Relaxed structures: Y3CoNi2

One point defect at a time was put into Y3CoNi2: Co vacancy; Co-on-Y antisite (next to 8 Ni). The perfect cell has 24 atoms. Its lattice was held, and the atoms relaxed.

Y3CoNi2 (P4/mmm), spin-polarized, relaxed in PBEsol (VASP):
{"group": "P4/mmm", "cell": {"a": 3.312, "c": 9.99}, "sites": [["Co", "1d", 0.5, 0.5, 0.5], ["Ni", "2h", 0.5, 0.5, 0.1664], ["Y", "1a", 0, 0, 0], ["Y", "2g", 0, 0, 0.336]]}

A neutral Co vacancy in Y3CoNi2 (P4/mmm), 24-atom cell, spin-polarized, relaxed in PBEsol (VASP):
{"group": "I4/mmm", "cell": {"a": 6.624, "c": 19.98}, "sites": [["Co", "2a", 0, 0, 0], ["Co", "4c", 0, 0.5, 0], ["Ni", "4e", 0, 0, 0.1635], ["Ni", "4e", 0, 0, 0.33], ["Ni", "8g", 0, 0.5, 0.1658], ["Y", "8f", 0.25, 0.25, 0.25], ["Y", "16m", 0.2491, 0.2491, 0.0822]]}

A neutral Co-on-Y antisite (next to 8 Ni) in Y3CoNi2 (P4/mmm), 24-atom cell, spin-polarized, relaxed in PBEsol (VASP):
{"group": "I4/mmm", "cell": {"a": 6.624, "c": 19.98}, "sites": [["Co", "2a", 0, 0, 0], ["Co", "8f", 0.25, 0.25, 0.25], ["Ni", "16m", 0.2158, 0.2158, 0.0717], ["Y", "2b", 0, 0, 0.5], ["Y", "4c", 0, 0.5, 0], ["Y", "4e", 0, 0, 0.168], ["Y", "4e", 0, 0, 0.3352], ["Y", "8g", 0, 0.5, 0.1665]]}
